Relaxed structures: RhSi

In RhSi, every Rh atom was replaced by Mn, Co or Ru. Each began in the structure of RhSi, and the atoms and the lattice relaxed within its symmetry.

MnSi (P213), held on the lattice of RhSi, spin-polarized, relaxed in PBE (VASP):
{"group": "P2_13", "cell": {"a": 4.719}, "sites": [["Mn", "4a", 0.1358, 0.1358, 0.1358], ["Si", "4a", 0.1561, 0.3439, 0.6561]]}
